Cubic Er3Ni6Al2 from first principles

The starting structure is Materials Project mp-17141.

VASP relaxed the atoms and the lattice in PBE, with PBE PAW potentials (Al, Ni_pv, Er_3), a 520 eV cutoff, Gaussian smearing of 0.1 eV and 4×4×4 k-points along the computed cell's own vectors. The spins are collinear and spin–orbit coupling is left out, so no moment has an orbital part. An atom's moment is the part within a sphere round it, so the atoms' moments needn't add up to the cell's.

Computing times, on virtual CPUs of a shared Intel Xeon server
Method | k-points | Work | Runs | Total CPU time
PBE (VASP) | 4×4×4 | 1 cell of 22 atoms, relaxed | 4 | 3.6 h
A total includes any relaxation, mostly from another method's geometry, and further runs for band edges, spin states, other properties or references, whose cells and meshes can differ.

The 4f electrons of Er are frozen in the core, as in Er³⁺, so no computed moment includes theirs. By Hund's rules the free ion has 9 μB, from spin and orbit together, and a crystal's field can lower that. The PBE formation energy is against the pure elements, each relaxed by the same method, and has no fitted corrections. In a test on known compounds, such values lay typically 0.05 eV per atom from measured enthalpies, and over 0.18 in one case of ten. It doesn't show whether the crystal is stable against other compounds.

The crystal is cubic (Im-3m). Its 22-atom cell in extended XYZ format, in Å:
22
Lattice="-4.4243 4.4243 4.4243 4.4243 -4.4243 4.4243 4.4243 4.4243 -4.4243" pbc="T T T"
Al 2.212 2.212 2.212
Al 2.212 2.212 -2.212
Al -2.212 2.212 2.212
Al 2.212 -2.212 2.212
Ni -1.461 4.424 1.461
Ni 2.964 2.964 0
Ni 0 2.964 2.964
Ni 4.424 1.461 -1.461
Ni 4.424 -1.461 1.461
Ni 2.964 0 2.964
Ni 1.461 1.461 4.424
Ni 1.461 4.424 1.461
Ni 4.424 1.461 1.461
Ni -1.461 1.461 4.424
Ni 1.461 4.424 -1.461
Ni 1.461 -1.461 4.424
Er 0 0 2.585
Er 0 0 6.264
Er 0 2.585 0
Er 0 6.264 0
Er 6.264 0 0
Er 2.585 0 0

Spin moments in μB, without the 4f electrons of Er, in the same order of atoms:
PBE: 0.00 0.00 0.00 0.00 0.00 0.00 0.00 0.00 0.00 0.00 0.00 0.00 0.00 0.00 0.00 0.00 0.00 0.00 0.00 0.00 0.00 0.00

Net spin moment of the 22-atom cell, without the 4f electrons of Er: PBE gives 0.00 μB
Formation energy: PBE gives −0.589 eV/atom
Volume: PBE gives 15.75 Å³ per atom

In PBE the state given has no atom with a moment of 0.1 μB or more, and no gap or one of under 0.1 eV. Its spins started with sizes of 1.5 μB on Ni. The crystal was first relaxed from a start with parallel spins, and two other patterns of signs were then tried at that geometry. Both ended with much the same moments as the first. An order that wasn't tried may lie lower. The relaxation kept the symmetry of the atoms and their starting spins. Any distortions of under 0.02 Å were then averaged out.